Relaxed structures: LiCuO

One point defect at a time was put into LiCuO: O vacancy; Li-on-Cu antisite. The perfect cell has 24 atoms. Its lattice was held, and the atoms relaxed.

A neutral O vacancy in LiCuO (Cmme), 24-atom cell, relaxed in PBE (VASP):
{"group": "Fmm2", "cell": {"a": 11.365, "b": 12.195, "c": 8.826}, "sites": [["Cu", "8d", 0.1046, 0, 0.3816], ["Cu", "8d", 0.1281, 0, 0.871], ["Cu", "16e", 0.1241, 0.2489, 0.3746], ["Li", "8c", 0, 0.1203, 0.1316], ["Li", "8c", 0, 0.1293, 0.6072], ["Li", "16e", 0.2487, 0.1247, 0.1291], ["O", "4a", 0, 0, 0.0012], ["O", "8b", 0.25, 0.25, 0.0087], ["O", "8c", 0, 0.2472, 0.7372], ["O", "8d", 0.2392, 0, 0.25]]}

A neutral Li-on-Cu antisite in LiCuO (Cmme), 24-atom cell, relaxed in PBE (VASP):
{"group": "C2/m", "cell": {"a": 8.826, "b": 12.195, "c": 7.195, "beta": 127.83}, "sites": [["Cu", "2b", 0, 0.5, 0], ["Cu", "4f", 0.25, 0.25, 0.5], ["Cu", "4g", 0, 0.2545, 0], ["Cu", "4i", 0.2422, 0.5, 0.4907], ["Li", "2a", 0, 0, 0], ["Li", "8j", 0.1071, 0.365, 0.7484], ["Li", "8j", 0.127, 0.117, 0.7419], ["O", "4i", 0.0027, 0, 0.2565], ["O", "4i", 0.0203, 0.5, 0.7588], ["O", "8j", 0.2411, 0.2484, 0.7512]]}
